Relaxed structures: AsTaO4

In AsTaO4, a fraction x of the As atoms was replaced by Sb. Every composition used one cell of 24 atoms with 4 of these sites, and the atoms and the lattice relaxed.

SbTaO4 (Pnna), relaxed in PBE:
{"group": "Pnna", "cell": {"a": 5.632, "b": 11.99, "c": 5.023}, "sites": [["O", "8e", 0.0801, 0.5949, 0.0866], ["O", "8e", 0.1551, 0.2, 0.9924], ["Sb", "4c", 0.25, 0, 0.694], ["Ta", "4d", 0.1217, 0.75, 0.25]]}
